Crystal record: Ga8P4AsNSb2 (Cm)

Ga8P4AsNSb2 was derived from Ga4P2AsSb (P3m1; itself made from GaP by substitution) by replacing 50% of the As by N in an ordered pattern.

How was it computed?
r2SCAN: meta-GGA DFT (VASP), gave the structure
PBEsol: plane-wave DFT (VASP), relaxed for itself

Computing times, on virtual CPUs of a shared Intel Xeon server
Method | k-points | One run
r2SCAN (VASP) | 8×8×8 | 15 min on 16 CPUs
PBEsol (VASP) | 8×8×8 | 8.6 min on 16 CPUs
HSE06 (VASP) | 4×4×4 | 2.7 h on 16 CPUs
One run is the wall time to compute the 16-atom cell from scratch, at fixed geometry with those k-points, plus any analysis of its bands, orbitals and charges, which differs between methods.

The formation energy's elemental references include orthorhombic P. The density of states is a broadened average over interpolated bands, and can be 20% or more from the value at the Fermi level itself.

Where are the atoms?
data_Ga8P4AsNSb2
_symmetry_space_group_name_H-M 'Cm'
_symmetry_Int_Tables_number 8
_cell_length_a 26.741
_cell_length_b 3.898
_cell_length_c 6.735
_cell_angle_alpha 90
_cell_angle_beta 104.5
_cell_angle_gamma 90
loop_
_atom_site_label
_atom_site_fract_x
_atom_site_fract_y
_atom_site_fract_z
P1 0.7254 0 0.0666
P2 0.2301 0 0.556
P3 0.9597 0 0.3017
P4 0.4596 0 0.7844
Ga1 0.6359 0 0.9809
Ga2 0.1392 0 0.4621
Ga3 0.4846 0 0.151
Ga4 0.9926 0 0.6604
Ga5 0.8676 0 0.243
Ga6 0.3656 0 0.6561
Ga7 0.7656 0 0.4304
Ga8 0.2517 0 0.92
N1 0.8427 0 0.5024
As1 0.3442 0 0.0126
Sb1 0.5886 0 0.2622
Sb2 0.0948 0 0.7583

What is known of its stability?
At 0 K, the machine-learned potential PET-OMat-S finds no imaginary vibration in a supercell of 64 atoms. Its r2SCAN energy of mixing from Ga4P2AsSb and Ga4P2NSb in the P3m1 structure is −6 meV/atom.

What does the calculation predict?
Property | Method and value
Formation energy (eV/atom) | r2SCAN gives −0.274, PBEsol gives −0.188
Volume per atom (Å³) | r2SCAN gives 21.24, PBEsol gives 21.01
Density of states within 0.4 eV of E_F (states/eV per atom) | r2SCAN gives 0.09, PBEsol gives 0.11

It has no band gap in r2SCAN.